Relaxed structures: Pt3Ge2Si2

Films of Pt3Ge2Si2 with (001) faces were cut to different thicknesses. Each has the bulk's composition, and bare surfaces. Indices refer to the conventional cell of the ordered crystal (C2/m). The in-plane lattice was held at the bulk's, and all atoms relaxed.

Pt3Ge2Si2 (C2/m), relaxed in r2SCAN:
{"group": "C2/m", "cell": {"a": 12.288, "b": 3.791, "c": 5.115, "beta": 102.53}, "sites": [["Ge", "4i", 0.0517, 0.5, 0.7286], ["Pt", "2a", 0, 0, 0], ["Pt", "4i", 0.1974, 0, 0.7855], ["Si", "4i", 0.1882, 0, 0.3085]]}

Pt3Ge2Si2 (C2/m), relaxed in PBEsol:
{"group": "C2/m", "cell": {"a": 12.194, "b": 3.783, "c": 5.099, "beta": 102.48}, "sites": [["Ge", "4i", 0.0529, 0.5, 0.7291], ["Pt", "2a", 0, 0, 0], ["Pt", "4i", 0.1987, 0, 0.79], ["Si", "4i", 0.1869, 0, 0.3104]]}

The (001) surface of Pt3Ge2Si2 (C2/m), 5.0 Å film, relaxed in r2SCAN:
7
Lattice="3.7902 0 0 -1.8951 6.1446 0 0 0 16.0913" pbc="T T F"
Ge 0 5.686 6.442
Pt 0 1.383 6.667
Si 1.895 2.778 7.052
Pt 1.895 5.034 8.046
Si 0 1.145 9.04
Pt 1.895 2.54 9.424
Ge 0 4.382 9.65

The (001) surface of Pt3Ge2Si2 (C2/m), 5.0 Å film, relaxed in PBEsol:
7
Lattice="3.7826 0 0 -1.8913 6.0969 0 0 0 16.0913" pbc="T T F"
Ge 0 5.639 6.444
Pt 0 1.356 6.686
Si 1.891 2.76 7.025
Pt 1.891 4.995 8.046
Si 0 1.133 9.066
Pt 1.891 2.537 9.405
Ge 0 4.351 9.647

The (001) surface of Pt3Ge2Si2 (C2/m), 10.0 Å film, relaxed in r2SCAN:
14
Lattice="3.7902 0 0 -1.8951 6.1446 0 0 0 21.0702" pbc="T T F"
Ge 0 6.01 6.384
Si 1.895 2.883 6.724
Pt 0 1.484 7.121
Pt 1.895 4.994 7.942
Pt 1.895 2.382 9.183
Ge 0 4.13 9.372
Si 0 0.82 9.499
Si 1.895 1.992 11.572
Ge 0 4.827 11.699
Pt 0 0.43 11.887
Pt 1.895 3.963 13.128
Pt 1.895 1.328 13.949
Si 1.895 6.073 14.346
Ge 0 2.947 14.686

The (001) surface of Pt3Ge2Si2 (C2/m), 10.0 Å film, relaxed in PBEsol:
14
Lattice="3.7826 0 0 -1.8913 6.0969 0 0 0 21.0702" pbc="T T F"
Ge 0 5.972 6.412
Si 1.891 2.881 6.711
Pt 0 1.491 7.14
Pt 1.891 4.966 7.949
Pt 1.891 2.362 9.168
Ge 0 4.093 9.37
Si 0 0.803 9.518
Si 1.891 1.987 11.552
Ge 0 4.795 11.701
Pt 0 0.429 11.902
Pt 1.891 3.922 13.121
Pt 1.891 1.3 13.93
Si 1.891 6.006 14.36
Ge 0 2.916 14.658

The (001) surface of Pt3Ge2Si2 (C2/m), 14.9 Å film, relaxed in r2SCAN:
21
Lattice="3.7902 0 0 -1.8951 6.1446 0 0 0 26.0492" pbc="T T F"
Ge 0 6.043 6.328
Si 1.895 2.901 6.708
Pt 0 1.485 7.091
Pt 1.895 5.005 7.948
Pt 1.895 2.357 9.163
Ge 0 4.131 9.326
Si 0 0.826 9.527
Si 1.895 1.947 11.522
Ge 0 4.852 11.627
Pt 0 0.422 11.954
Pt 1.895 3.923 13.025
Pt 1.895 1.28 14.095
Ge 0 2.994 14.422
Si 1.895 5.899 14.527
Si 1.895 0.875 16.522
Ge 0 3.715 16.724
Pt 1.895 5.489 16.886
Pt 1.895 2.841 18.101
Pt 1.895 0.217 18.958
Si 1.895 4.945 19.341
Ge 0 1.803 19.722

The (001) surface of Pt3Ge2Si2 (C2/m), 14.9 Å film, relaxed in PBEsol:
21
Lattice="3.7826 0 0 -1.8913 6.0969 0 0 0 26.0492" pbc="T T F"
Ge 0 5.99 6.357
Si 1.891 2.893 6.703
Pt 0 1.486 7.115
Pt 1.891 4.974 7.956
Pt 1.891 2.336 9.155
Ge 0 4.089 9.328
Si 0 0.806 9.549
Si 1.891 1.947 11.515
Ge 0 4.821 11.632
Pt 0 0.427 11.977
Pt 1.891 3.893 13.025
Pt 1.891 1.261 14.073
Ge 0 2.965 14.417
Si 1.891 5.838 14.535
Si 1.891 0.883 16.5
Ge 0 3.697 16.722
Pt 1.891 5.449 16.894
Pt 1.891 2.811 18.093
Pt 1.891 0.202 18.934
Si 1.891 4.892 19.347
Ge 0 1.795 19.692
